Relaxed structures: Cu3AsS4

In Cu3AsS4, one As atom in 4 was replaced by Si, Ge or Sn. All runs used one cell of 32 atoms, in which the atoms and the lattice relaxed.

Si substituting for As in Cu3AsS4 (P-43m), 1 in 4, relaxed in r2SCAN (VASP):
{"group": "I-43m", "cell": {"a": 10.469}, "sites": [["As", "6b", 0, 0, 0.5], ["Cu", "24g", 0.0015, 0.2481, 0.7519], ["S", "8c", 0.1192, 0.1192, 0.1192], ["S", "24g", 0.1247, 0.3735, 0.3735], ["Si", "2a", 0, 0, 0]]}

Si substituting for As in Cu3AsS4 (P-43m), 1 in 4, relaxed in PBEsol (VASP):
{"group": "I-43m", "cell": {"a": 10.42}, "sites": [["As", "6b", 0, 0, 0.5], ["Cu", "24g", 0.0012, 0.2482, 0.7518], ["S", "8c", 0.1204, 0.1204, 0.1204], ["S", "24g", 0.1268, 0.3715, 0.3715], ["Si", "2a", 0, 0, 0]]}

Ge substituting for As in Cu3AsS4 (P-43m), 1 in 4, relaxed in r2SCAN (VASP):
{"group": "I-43m", "cell": {"a": 10.498}, "sites": [["As", "6b", 0, 0, 0.5], ["Cu", "24g", 0.001, 0.2493, 0.7507], ["Ge", "2a", 0, 0, 0], ["S", "8c", 0.1246, 0.1246, 0.1246], ["S", "24g", 0.125, 0.3738, 0.3738]]}

Ge substituting for As in Cu3AsS4 (P-43m), 1 in 4, relaxed in PBEsol (VASP):
{"group": "I-43m", "cell": {"a": 10.446}, "sites": [["As", "6b", 0, 0, 0.5], ["Cu", "24g", 0.0008, 0.2494, 0.7506], ["Ge", "2a", 0, 0, 0], ["S", "8c", 0.1258, 0.1258, 0.1258], ["S", "24g", 0.1271, 0.3719, 0.3719]]}

Sn substituting for As in Cu3AsS4 (P-43m), 1 in 4, relaxed in r2SCAN (VASP):
{"group": "I-43m", "cell": {"a": 10.557}, "sites": [["As", "6b", 0, 0, 0.5], ["Cu", "24g", 0.0009, 0.252, 0.748], ["S", "8c", 0.1332, 0.1332, 0.1332], ["S", "24g", 0.1251, 0.1251, 0.6254], ["Sn", "2a", 0, 0, 0]]}

Sn substituting for As in Cu3AsS4 (P-43m), 1 in 4, relaxed in PBEsol (VASP):
{"group": "I-43m", "cell": {"a": 10.504}, "sites": [["As", "6b", 0, 0, 0.5], ["Cu", "24g", 0.0009, 0.252, 0.748], ["S", "8c", 0.1343, 0.1343, 0.1343], ["S", "24g", 0.127, 0.127, 0.6276], ["Sn", "2a", 0, 0, 0]]}
